Relaxed structures: Hf4ZrCN4

One point defect at a time was put into Hf4ZrCN4: N vacancy (site 1 of 4); N vacancy (site 3 of 4); Hf vacancy (site 2 of 4). The perfect cell has 30 atoms. Its lattice was held, and the atoms relaxed.

Hf4ZrCN4 (Cm), relaxed in PBEsol (VASP):
{"group": "Cm", "cell": {"a": 5.549, "b": 3.204, "c": 13.189, "beta": 98.06}, "sites": [["C", "2a", 0.2996, 0, 0.8988], ["Hf", "2a", 0.0997, 0.5, 0.7997], ["Hf", "2a", 0.1997, 0, 0.5985], ["Hf", "2a", 0.3001, 0.5, 0.4004], ["Hf", "2a", 0.4998, 0.5, 0.999], ["N", "2a", 0.0001, 0.5, 0.5006], ["N", "2a", 0.1017, 0, 0.305], ["N", "2a", 0.1997, 0.5, 0.0995], ["N", "2a", 0.3989, 0.5, 0.6961], ["Zr", "2a", 0.4006, 0, 0.2023]]}

A neutral N vacancy (site 1 of 4) in Hf4ZrCN4 (Cm), 30-atom cell, relaxed in PBEsol (VASP):
29
Lattice="-4.8057 -2.7746 0 4.8057 -2.7746 0 1.6019 0.9249 13.0586" pbc="T T T"
Hf 1.601 -2.774 0.003
Hf 0 -0.001 0.003
N -3.198 -1.852 1.301
N -0.005 -1.852 1.305
N 3.205 -1.844 1.301
Zr -0.005 -3.697 2.636
Zr -1.602 -0.93 2.636
Zr 1.605 -0.923 2.636
N -1.59 -2.768 3.985
N 1.59 -2.77 3.98
N -0.002 -0.013 3.98
Hf -3.203 -1.85 5.228
Hf 3.204 -1.848 5.228
Hf 0.001 -1.849 5.26
N -0.001 -3.702 6.532
N 3.201 -3.699 6.532
N 1.607 -0.922 6.533
Hf -1.653 -2.804 7.809
Hf 1.654 -2.805 7.806
Hf 4.805 -2.714 7.806
N -3.204 -1.85 9.1
N 3.204 -1.85 9.1
Hf 0.001 -3.778 10.453
Hf 3.136 -3.659 10.453
Hf 1.668 -0.887 10.451
C -1.602 -2.775 11.729
C 1.601 -2.773 11.731
C 0.001 -0.002 11.731
Hf 0 -1.85 13.011

A neutral N vacancy (site 3 of 4) in Hf4ZrCN4 (Cm), 30-atom cell, relaxed in PBEsol (VASP):
29
Lattice="-4.8057 -2.7746 0 4.8057 -2.7746 0 1.6019 0.9249 13.0586" pbc="T T T"
Hf -4.804 -2.773 0.002
N -3.207 -1.852 1.295
N 3.208 -1.853 1.292
N -0.001 -1.844 1.292
Zr -0.002 -3.64 2.625
Zr -1.654 -0.955 2.624
Zr 1.653 -0.956 2.625
N -1.602 -2.775 3.983
N 1.601 -2.774 3.983
Hf 0 -1.906 5.253
Hf -3.155 -1.822 5.251
Hf 3.155 -1.821 5.253
N 0 -3.704 6.543
N -1.598 -0.923 6.54
N 1.598 -0.922 6.543
Hf -1.603 -2.775 7.811
Hf 1.601 -2.775 7.811
Hf -0.001 -0.001 7.793
N -3.216 -1.857 9.092
N 3.217 -1.856 9.094
N 0.001 -1.835 9.094
Hf 0.001 -3.699 10.444
Hf -1.602 -0.925 10.444
Hf 1.603 -0.924 10.444
C -1.609 -2.771 11.733
C 1.601 -2.782 11.733
C 0.007 0.004 11.733
Hf 0.001 -1.849 13.047
Hf 3.205 -1.849 13.047

A neutral Hf vacancy (site 2 of 4) in Hf4ZrCN4 (Cm), 30-atom cell, relaxed in PBEsol (VASP):
29
Lattice="-4.8057 -2.7746 0 4.8057 -2.7746 0 1.6019 0.9249 13.0586" pbc="T T T"
N 1.602 -4.624 1.316
N 0 -1.85 1.316
N 3.204 -1.85 1.289
Zr 0 -3.699 2.635
Zr -1.603 -0.926 2.644
Zr 1.6 -0.925 2.644
N -1.601 -2.774 3.982
N 1.601 -2.775 3.982
N 0.001 0.001 3.982
Hf 1.601 -4.622 5.219
Hf 0.002 -1.851 5.219
Hf 3.206 -1.849 5.225
N 0.001 -3.699 6.534
N -1.602 -0.925 6.552
N 1.602 -0.925 6.552
Hf -1.562 -2.799 7.875
Hf 1.559 -2.799 7.878
Hf 4.805 -2.728 7.875
N -3.131 -1.891 9.007
N 3.132 -1.891 9.007
N 0.001 -1.766 9.007
Hf -1.602 -0.925 10.477
Hf 1.602 -0.925 10.477
C -1.665 -2.739 11.77
C 1.663 -2.739 11.767
C -0.001 -0.072 11.77
Hf 1.572 -4.606 13.008
Hf 0.001 -1.885 13.008
Hf 3.236 -1.831 13.007
